Relaxed structures: WVN2

A uniaxial stress strained WVN2 along [11-20]. Positive strain is tensile. Indices refer to the conventional cell of the ordered crystal (P63/mmc). The atoms and the rest of the lattice relaxed, so that the only stress is the imposed one.

WVN2 (P63/mmc), +1.2% uniaxial strain along [11-20], relaxed in PBE (VASP):
{"group": "Cmcm", "cell": {"a": 2.832, "b": 4.835, "c": 11.12}, "sites": [["N", "8f", 0, 0.3349, 0.6329], ["V", "4c", 0, 0.0012, 0.75], ["W", "4a", 0, 0, 0]]}

WVN2 (P63/mmc), +2.4% uniaxial strain along [11-20], relaxed in PBE (VASP):
{"group": "Cmcm", "cell": {"a": 2.866, "b": 4.824, "c": 11.098}, "sites": [["N", "8f", 0, 0.3365, 0.6327], ["V", "4c", 0, 0.0024, 0.75], ["W", "4a", 0, 0, 0]]}

WVN2 (P63/mmc), +3.6% uniaxial strain along [11-20], relaxed in PBE (VASP):
{"group": "Cmcm", "cell": {"a": 2.9, "b": 4.811, "c": 11.076}, "sites": [["N", "8f", 0, 0.3382, 0.6325], ["V", "4c", 0, 0.0036, 0.75], ["W", "4a", 0, 0, 0]]}

WVN2 (P63/mmc), +3.6% uniaxial strain along [11-20], other dimensions held, relaxed in PBE (VASP):
{"group": "Cmcm", "cell": {"a": 2.9, "b": 4.848, "c": 11.142}, "sites": [["N", "8f", 0, 0.3372, 0.6324], ["V", "4c", 0, 0.0031, 0.75], ["W", "4a", 0, 0, 0]]}
